Crystal record: TlCuTiS3 (P21/m)

TlCuTiS3 was modelled from TlCuTiTe3 (P21/m) by replacing Te by S.

How was it computed?
We optimised the atoms and lattice with plane-wave HSE06 in VASP, keeping the symmetry. For comparison we relaxed it with r2SCAN (VASP) and the machine-learned potential PET-OMAD-S.

Computing times, on virtual CPUs of a shared Intel Xeon server
Method | k-points | One run
HSE06 (VASP) | 2×4×2 | 14 min on 16 CPUs
r2SCAN (VASP) | 4×8×3 | 4.6 min on 12 CPUs
PET-OMAD-S | n/a | under 1 s on 1 CPU
One run is the wall time to compute the 12-atom cell from scratch, at fixed geometry with those k-points, plus any analysis of its bands, orbitals and charges, which differs between methods. Semilocal runs correct the energies, forces and stresses of HSE06 (VASP) for a coarse k-mesh, and a single run's time leaves them out.

Spin-orbit coupling is left out of the properties listed below, though the crystal holds Tl. The formation energy's elemental references include the S8 molecule. The HSE06 k-mesh is coarse, which can put its gap about 0.1 eV off.

Where are the atoms?
The crystal is monoclinic (P21/m). Its primitive cell in extended XYZ format, in Å:
12
Lattice="8.176 0 0.1659 0 3.5994 0 -3.7656 0 8.3882" pbc="T T T"
Ti 5.345 2.7 2.971
Ti -0.935 0.9 5.583
Cu 0.092 2.7 7.558
Cu 4.318 0.9 0.996
S 0.714 2.7 5.374
S 3.696 0.9 3.18
S 5.758 2.7 0.667
S -1.347 0.9 7.887
S 5.56 2.7 5.466
S -1.149 0.9 3.088
Tl 1.2 2.7 2.025
Tl 3.21 0.9 6.529

Tl has 7 S at 3.14 to 3.38 Å.

What does the calculation predict?
Band gap (eV): HSE06 gives 1.19, r2SCAN gives 0.39
Formation energy (eV/atom): HSE06 gives −0.951, r2SCAN gives −1.013, PET-OMAD-S gives −0.896
Volume per atom (Å³): HSE06 gives 20.76, r2SCAN gives 20.77, PET-OMAD-S gives 19.76
Bulk modulus (GPa): PET-OMAD-S gives 45
Harmonic-mean electron mass (m_e): r2SCAN gives 1.244

In HSE06 the conduction edge is mainly Ti d.

What is known of its stability?
At 0 K, PET-OMAD-S finds no imaginary vibration in a supercell of 24 atoms.